Relaxed structures: BaVO3

A uniaxial stress strained BaVO3 along [111]. Positive strain is tensile. The atoms and the rest of the lattice relaxed, so that the only stress is the imposed one.

BaVO3 (Pm-3m), spin-polarized, unstable to distortion according to a learned potential, relaxed in PBEsol (VASP):
{"group": "Pm-3m", "cell": {"a": 3.898}, "sites": [["Ba", "1a", 0, 0, 0], ["O", "3c", 0, 0.5, 0.5], ["V", "1b", 0.5, 0.5, 0.5]]}

BaVO3 (Pm-3m), spin-polarized, unstable to distortion according to a learned potential, relaxed in WC (Quantum ESPRESSO):
{"group": "Pm-3m", "cell": {"a": 3.911}, "sites": [["Ba", "1a", 0, 0, 0], ["O", "3c", 0, 0.5, 0.5], ["V", "1b", 0.5, 0.5, 0.5]]}

BaVO3 (Pm-3m), -3% uniaxial strain along [111], spin-polarized, relaxed in PBEsol (VASP):
{"group": "R-3m", "cell": {"a": 5.55, "c": 6.549}, "sites": [["Ba", "3a", 0, 0, 0], ["O", "9e", 0, 0.5, 0], ["V", "3b", 0, 0, 0.5]]}

BaVO3 (Pm-3m), -1.5% uniaxial strain along [111], spin-polarized, relaxed in PBEsol (VASP):
{"group": "R-3m", "cell": {"a": 5.531, "c": 6.651}, "sites": [["Ba", "3a", 0, 0, 0], ["O", "9e", 0, 0.5, 0], ["V", "3b", 0, 0, 0.5]]}

BaVO3 (Pm-3m), +1.5% uniaxial strain along [111], spin-polarized, relaxed in PBEsol (VASP):
{"group": "R-3m", "cell": {"a": 5.496, "c": 6.853}, "sites": [["Ba", "3a", 0, 0, 0], ["O", "9e", 0, 0.5, 0], ["V", "3b", 0, 0, 0.5]]}

BaVO3 (Pm-3m), +3% uniaxial strain along [111], spin-polarized, relaxed in PBEsol (VASP):
{"group": "R-3m", "cell": {"a": 5.48, "c": 6.955}, "sites": [["Ba", "3a", 0, 0, 0], ["O", "9e", 0, 0.5, 0], ["V", "3b", 0, 0, 0.5]]}

BaVO3 (Pm-3m), +3% uniaxial strain along [111], spin-polarized, relaxed in WC (Quantum ESPRESSO):
{"group": "R-3m", "cell": {"a": 5.498, "c": 6.977}, "sites": [["Ba", "3a", 0, 0, 0], ["O", "9e", 0, 0.5, 0], ["V", "3b", 0, 0, 0.5]]}

BaVO3 (Pm-3m), +3% uniaxial strain along [111], other dimensions held, spin-polarized, relaxed in PBEsol (VASP):
{"group": "R-3m", "cell": {"a": 5.513, "c": 6.955}, "sites": [["Ba", "3a", 0, 0, 0], ["O", "9e", 0, 0.5, 0], ["V", "3b", 0, 0, 0.5]]}
